Relaxed structures: Ge7SiC4

In Ge7SiC4, every Ge atom was replaced by Sn or Pb. Each began in the structure of Ge7SiC4, and the atoms and the lattice relaxed within its symmetry.

Ge7SiC4 (P3m1), relaxed in PBEsol (our DFT code):
{"group": "P3m1", "cell": {"a": 3.389, "c": 17.95}, "sites": [["C", "1a", 0, 0, 0.0088], ["C", "1a", 0, 0, 0.3644], ["C", "1a", 0, 0, 0.7072], ["C", "1a", 0, 0, 0.796], ["Ge", "1a", 0, 0, 0.1197], ["Ge", "1c", "2/3", "1/3", 0.1925], ["Ge", "1c", "2/3", "1/3", 0.3303], ["Ge", "1c", "2/3", "1/3", 0.5334], ["Ge", "1c", "2/3", "1/3", 0.6684], ["Ge", "1c", "2/3", "1/3", 0.8359], ["Ge", "1c", "2/3", "1/3", 0.9733], ["Si", "1a", 0, 0, 0.4699]]}

Ge7SiC4 (P3m1), relaxed in SCAN+rVV10 (VASP):
{"group": "P3m1", "cell": {"a": 3.43, "c": 17.648}, "sites": [["C", "1a", 0, 0, 0.0118], ["C", "1a", 0, 0, 0.3626], ["C", "1a", 0, 0, 0.7059], ["C", "1a", 0, 0, 0.7969], ["Ge", "1a", 0, 0, 0.1247], ["Ge", "1c", "2/3", "1/3", 0.19], ["Ge", "1c", "2/3", "1/3", 0.3273], ["Ge", "1c", "2/3", "1/3", 0.531], ["Ge", "1c", "2/3", "1/3", 0.6677], ["Ge", "1c", "2/3", "1/3", 0.8364], ["Ge", "1c", "2/3", "1/3", 0.9758], ["Si", "1a", 0, 0, 0.4699]]}

Ge7SiC4 (P3m1), relaxed in SCAN (VASP):
{"group": "P3m1", "cell": {"a": 3.449, "c": 17.738}, "sites": [["C", "1a", 0, 0, 0.0115], ["C", "1a", 0, 0, 0.3632], ["C", "1a", 0, 0, 0.706], ["C", "1a", 0, 0, 0.7964], ["Ge", "1a", 0, 0, 0.1246], ["Ge", "1c", "2/3", "1/3", 0.1899], ["Ge", "1c", "2/3", "1/3", 0.3276], ["Ge", "1c", "2/3", "1/3", 0.5312], ["Ge", "1c", "2/3", "1/3", 0.668], ["Ge", "1c", "2/3", "1/3", 0.8359], ["Ge", "1c", "2/3", "1/3", 0.9755], ["Si", "1a", 0, 0, 0.4701]]}

Sn7SiC4 (P3m1), unstable to distortion according to a learned potential, relaxed in PBEsol (our DFT code):
{"group": "P3m1", "cell": {"a": 3.447, "c": 24.119}, "sites": [["C", "1a", 0, 0, 0.3732], ["C", "1a", 0, 0, 0.7382], ["C", "1a", 0, 0, 0.7957], ["C", "1a", 0, 0, 0.9936], ["Si", "1a", 0, 0, 0.4481], ["Sn", "1a", 0, 0, 0.0864], ["Sn", "1c", "2/3", "1/3", 0.2137], ["Sn", "1c", "2/3", "1/3", 0.3354], ["Sn", "1c", "2/3", "1/3", 0.5271], ["Sn", "1c", "2/3", "1/3", 0.6854], ["Sn", "1c", "2/3", "1/3", 0.8406], ["Sn", "1c", "2/3", "1/3", 0.9626]]}

Sn7SiC4 (P3m1), unstable to distortion according to a learned potential, relaxed in SCAN+rVV10 (VASP):
{"group": "P3m1", "cell": {"a": 3.464, "c": 24.314}, "sites": [["C", "1a", 0, 0, 0.3744], ["C", "1a", 0, 0, 0.7387], ["C", "1a", 0, 0, 0.7954], ["C", "1a", 0, 0, 0.9925], ["Si", "1a", 0, 0, 0.4481], ["Sn", "1a", 0, 0, 0.0848], ["Sn", "1c", "2/3", "1/3", 0.2161], ["Sn", "1c", "2/3", "1/3", 0.3367], ["Sn", "1c", "2/3", "1/3", 0.5253], ["Sn", "1c", "2/3", "1/3", 0.6857], ["Sn", "1c", "2/3", "1/3", 0.8404], ["Sn", "1c", "2/3", "1/3", 0.9619]]}

Sn7SiC4 (P3m1), unstable to distortion according to a learned potential, relaxed in SCAN (VASP):
{"group": "P3m1", "cell": {"a": 3.475, "c": 24.741}, "sites": [["C", "1a", 0, 0, 0.371], ["C", "1a", 0, 0, 0.7433], ["C", "1a", 0, 0, 0.7988], ["C", "1a", 0, 0, 0.9935], ["Si", "1a", 0, 0, 0.4436], ["Sn", "1a", 0, 0, 0.0843], ["Sn", "1c", "2/3", "1/3", 0.2151], ["Sn", "1c", "2/3", "1/3", 0.334], ["Sn", "1c", "2/3", "1/3", 0.5194], ["Sn", "1c", "2/3", "1/3", 0.6904], ["Sn", "1c", "2/3", "1/3", 0.8432], ["Sn", "1c", "2/3", "1/3", 0.9633]]}

Pb7SiC4 (P3m1), unstable to distortion according to a learned potential, relaxed in PBEsol (our DFT code):
{"group": "P3m1", "cell": {"a": 3.604, "c": 25.195}, "sites": [["C", "1a", 0, 0, 0.0024], ["C", "1a", 0, 0, 0.3795], ["C", "1a", 0, 0, 0.731], ["C", "1a", 0, 0, 0.7835], ["Pb", "1a", 0, 0, 0.0929], ["Pb", "1c", "2/3", "1/3", 0.2129], ["Pb", "1c", "2/3", "1/3", 0.3387], ["Pb", "1c", "2/3", "1/3", 0.5275], ["Pb", "1c", "2/3", "1/3", 0.6768], ["Pb", "1c", "2/3", "1/3", 0.8365], ["Pb", "1c", "2/3", "1/3", 0.9684], ["Si", "1a", 0, 0, 0.4498]]}

Pb7SiC4 (P3m1), unstable to distortion according to a learned potential, relaxed in SCAN+rVV10 (VASP):
{"group": "P3m1", "cell": {"a": 3.616, "c": 25.106}, "sites": [["C", "1a", 0, 0, 0.0013], ["C", "1a", 0, 0, 0.3805], ["C", "1a", 0, 0, 0.7307], ["C", "1a", 0, 0, 0.7831], ["Pb", "1a", 0, 0, 0.0922], ["Pb", "1c", "2/3", "1/3", 0.2155], ["Pb", "1c", "2/3", "1/3", 0.3397], ["Pb", "1c", "2/3", "1/3", 0.5268], ["Pb", "1c", "2/3", "1/3", 0.6758], ["Pb", "1c", "2/3", "1/3", 0.8362], ["Pb", "1c", "2/3", "1/3", 0.9674], ["Si", "1a", 0, 0, 0.4508]]}

Pb7SiC4 (P3m1), unstable to distortion according to a learned potential, relaxed in SCAN (VASP):
{"group": "P3m1", "cell": {"a": 3.644, "c": 25.526}, "sites": [["C", "1a", 0, 0, 0.0017], ["C", "1a", 0, 0, 0.3788], ["C", "1a", 0, 0, 0.7342], ["C", "1a", 0, 0, 0.7856], ["Pb", "1a", 0, 0, 0.0917], ["Pb", "1c", "2/3", "1/3", 0.2138], ["Pb", "1c", "2/3", "1/3", 0.3378], ["Pb", "1c", "2/3", "1/3", 0.5237], ["Pb", "1c", "2/3", "1/3", 0.6796], ["Pb", "1c", "2/3", "1/3", 0.8378], ["Pb", "1c", "2/3", "1/3", 0.9674], ["Si", "1a", 0, 0, 0.4478]]}
